Relaxed structures: ZrPt8

In ZrPt8, every Pt atom was replaced by Cu or Pd. Each began in the structure of ZrPt8, and the atoms and the lattice relaxed within its symmetry.

ZrCu8 (I4/mmm), relaxed in PBEsol (VASP):
{"group": "I4/mmm", "cell": {"a": 7.828, "c": 3.71}, "sites": [["Cu", "8h", 0.175, 0.175, 0.5], ["Cu", "8i", 0, 0.3406, 0], ["Zr", "2a", 0, 0, 0]]}

ZrPd8 (I4/mmm), relaxed in PBEsol (VASP):
{"group": "I4/mmm", "cell": {"a": 8.306, "c": 3.922}, "sites": [["Pd", "8h", 0.1669, 0.1669, 0.5], ["Pd", "8i", 0, 0.333, 0], ["Zr", "2a", 0, 0, 0]]}

ZrCu8 (I4/mmm), held on the lattice of ZrPt8, relaxed in r2SCAN (VASP):
{"group": "I4/mmm", "cell": {"a": 8.449, "c": 3.973}, "sites": [["Cu", "8h", 0.1755, 0.1755, 0.5], ["Cu", "8i", 0, 0.34, 0], ["Zr", "2a", 0, 0, 0]]}

ZrCu8 (I4/mmm), held on the lattice of ZrPt8, relaxed in PBEsol (VASP):
{"group": "I4/mmm", "cell": {"a": 8.385, "c": 3.947}, "sites": [["Cu", "8h", 0.1743, 0.1743, 0.5], ["Cu", "8i", 0, 0.3395, 0], ["Zr", "2a", 0, 0, 0]]}
